Relaxed structures: Sr2ZrTiO6

In Sr2ZrTiO6, every Ti atom was replaced by Nb, Sn, Hf or Pb. Each began in the structure of Sr2ZrTiO6, and the atoms and the lattice relaxed within its symmetry.

Sr2ZrTiO6 (Pmm2), unstable to distortion according to a learned potential, relaxed in PBEsol (Quantum ESPRESSO):
{"group": "Pmm2", "cell": {"a": 4.008, "b": 7.945, "c": 4.122}, "sites": [["O", "1a", 0, 0, 0.4397], ["O", "1b", 0, 0.5, 0.4456], ["O", "1c", 0.5, 0, 0.9826], ["O", "1d", 0.5, 0.5, 0.9322], ["O", "2g", 0, 0.262, 0.957], ["Sr", "2h", 0.5, 0.2631, 0.3788], ["Ti", "1b", 0, 0.5, 0.8864], ["Zr", "1a", 0, 0, 0.9218]]}

Sr2ZrTiO6 (Pmm2), unstable to distortion according to a learned potential, relaxed in r2SCAN+rVV10 (VASP):
{"group": "Pmm2", "cell": {"a": 4.034, "b": 7.986, "c": 4.092}, "sites": [["O", "1a", 0, 0, 0.4352], ["O", "1b", 0, 0.5, 0.4426], ["O", "1c", 0.5, 0, 0.9614], ["O", "1d", 0.5, 0.5, 0.93], ["O", "2g", 0, 0.2619, 0.9488], ["Sr", "2h", 0.5, 0.2626, 0.3973], ["Ti", "1b", 0, 0.5, 0.8938], ["Zr", "1a", 0, 0, 0.9247]]}

Sr2ZrPbO6 (Pmm2), unstable to distortion according to a learned potential, relaxed in r2SCAN+rVV10 (VASP):
{"group": "Pmm2", "cell": {"a": 4.172, "b": 8.331, "c": 4.222}, "sites": [["O", "1a", 0, 0, 0.4315], ["O", "1b", 0, 0.5, 0.4295], ["O", "1c", 0.5, 0, 0.9541], ["O", "1d", 0.5, 0.5, 0.975], ["O", "2g", 0, 0.2454, 0.9498], ["Pb", "1b", 0, 0.5, 0.9212], ["Sr", "2h", 0.5, 0.2478, 0.3774], ["Zr", "1a", 0, 0, 0.9143]]}

Sr2ZrHfO6 (Pmm2), held on the lattice of Sr2ZrTiO6, relaxed in PBEsol (Quantum ESPRESSO):
{"group": "Pmm2", "cell": {"a": 4.008, "b": 7.944, "c": 4.122}, "sites": [["Hf", "1b", 0, 0.5, 0.9084], ["O", "1a", 0, 0, 0.4301], ["O", "1b", 0, 0.5, 0.4268], ["O", "1c", 0.5, 0, 0.9648], ["O", "1d", 0.5, 0.5, 0.9457], ["O", "2g", 0, 0.251, 0.9692], ["Sr", "2h", 0.5, 0.2511, 0.3782], ["Zr", "1a", 0, 0, 0.9093]]}
